Relaxed structures: CaMgY2

The outermost plane of Ca on both faces of a (110) film of CaMgY2 was replaced by Na, Sr or Ba. The film has 12 atoms in its cell. They relaxed, at the in-plane lattice that an earlier step gave it.

A (110) film of CaMgY2, about 8 Å thick (on the ordered crystal's own axes), relaxed in PBEsol:
12
Lattice="8.8848 0 0 0 5.2825 0 0 0 18.2826" pbc="T T F"
Ca 0 2.641 6.37
Mg 4.442 2.641 6.472
Y 2.602 0 6.703
Y 6.283 0 6.703
Ca 0 0 9.141
Mg 4.442 0 9.141
Y 2.567 2.641 9.141
Y 6.318 2.641 9.141
Y 2.602 0 11.58
Y 6.283 0 11.58
Mg 4.442 2.641 11.811
Ca 0 2.641 11.913

A (110) film of CaMgY2, about 8 Å thick (on the ordered crystal's own axes), relaxed in r2SCAN:
12
Lattice="8.8848 0 0 0 5.2825 0 0 0 18.2826" pbc="T T F"
Ca 0 2.641 6.275
Mg 4.442 2.641 6.406
Y 2.617 0 6.618
Y 6.268 0 6.618
Ca 0 0 9.141
Mg 4.442 0 9.141
Y 2.599 2.641 9.141
Y 6.285 2.641 9.141
Y 2.617 0 11.664
Y 6.268 0 11.664
Mg 4.442 2.641 11.877
Ca 0 2.641 12.007

A (110) film of CaMgY2, about 8 Å thick (on the ordered crystal's own axes), with Na for the outermost Ca, relaxed in PBEsol:
12
Lattice="8.8848 0 0 0 5.2825 0 0 0 18.5422" pbc="T T F"
Na 0 2.641 6.532
Mg 4.442 2.641 6.609
Y 2.62 0 6.818
Y 6.265 0 6.818
Ca 0 0 9.271
Mg 4.442 0 9.271
Y 2.573 2.641 9.271
Y 6.312 2.641 9.271
Y 2.62 0 11.724
Y 6.265 0 11.724
Mg 4.442 2.641 11.933
Na 0 2.641 12.01

A (110) film of CaMgY2, about 8 Å thick (on the ordered crystal's own axes), with Na for the outermost Ca, relaxed in r2SCAN:
12
Lattice="8.8848 0 0 0 5.2825 0 0 0 18.5422" pbc="T T F"
Na 0 2.641 6.476
Mg 4.442 2.641 6.572
Y 2.614 0 6.733
Y 6.271 0 6.733
Ca 0 0 9.271
Mg 4.442 0 9.271
Y 2.583 2.641 9.271
Y 6.302 2.641 9.271
Y 2.614 0 11.809
Y 6.271 0 11.809
Mg 4.442 2.641 11.971
Na 0 2.641 12.066

A (110) film of CaMgY2, about 8 Å thick (on the ordered crystal's own axes), with Sr for the outermost Ca, relaxed in PBEsol:
12
Lattice="8.8848 0 0 0 5.2825 0 0 0 18.5422" pbc="T T F"
Sr 0 2.641 6.195
Mg 4.442 2.641 6.588
Y 2.634 0 6.848
Y 6.251 0 6.848
Ca 0 0 9.271
Mg 4.442 0 9.271
Y 2.563 2.641 9.271
Y 6.322 2.641 9.271
Y 2.634 0 11.694
Y 6.251 0 11.694
Mg 4.442 2.641 11.954
Sr 0 2.641 12.347

A (110) film of CaMgY2, about 8 Å thick (on the ordered crystal's own axes), with Sr for the outermost Ca, relaxed in r2SCAN:
12
Lattice="8.8848 0 0 0 5.2825 0 0 0 18.5422" pbc="T T F"
Sr 0 2.641 6.03
Mg 4.442 2.641 6.517
Y 2.636 0 6.781
Y 6.249 0 6.781
Ca 0 0 9.271
Mg 4.442 0 9.271
Y 2.596 2.641 9.271
Y 6.289 2.641 9.271
Y 2.636 0 11.762
Y 6.249 0 11.762
Mg 4.442 2.641 12.025
Sr 0 2.641 12.512

A (110) film of CaMgY2, about 8 Å thick (on the ordered crystal's own axes), with Ba for the outermost Ca, relaxed in PBEsol:
12
Lattice="8.8848 0 0 0 5.2825 0 0 0 18.5422" pbc="T T F"
Ba 0 2.641 5.943
Mg 4.442 2.641 6.602
Y 2.634 0 6.851
Y 6.251 0 6.851
Ca 0 0 9.271
Mg 4.442 0 9.271
Y 2.542 2.641 9.271
Y 6.343 2.641 9.271
Y 2.634 0 11.691
Y 6.251 0 11.691
Mg 4.442 2.641 11.94
Ba 0 2.641 12.6

A (110) film of CaMgY2, about 8 Å thick (on the ordered crystal's own axes), with Ba for the outermost Ca, relaxed in r2SCAN:
12
Lattice="8.8848 0 0 0 5.2825 0 0 0 18.5422" pbc="T T F"
Ba 0 2.641 5.507
Mg 4.442 2.641 6.509
Y 2.587 0 6.808
Y 6.298 0 6.808
Ca 0 0 9.271
Mg 4.442 0 9.271
Y 2.568 2.641 9.271
Y 6.317 2.641 9.271
Y 2.587 0 11.734
Y 6.298 0 11.734
Mg 4.442 2.641 12.033
Ba 0 2.641 13.035
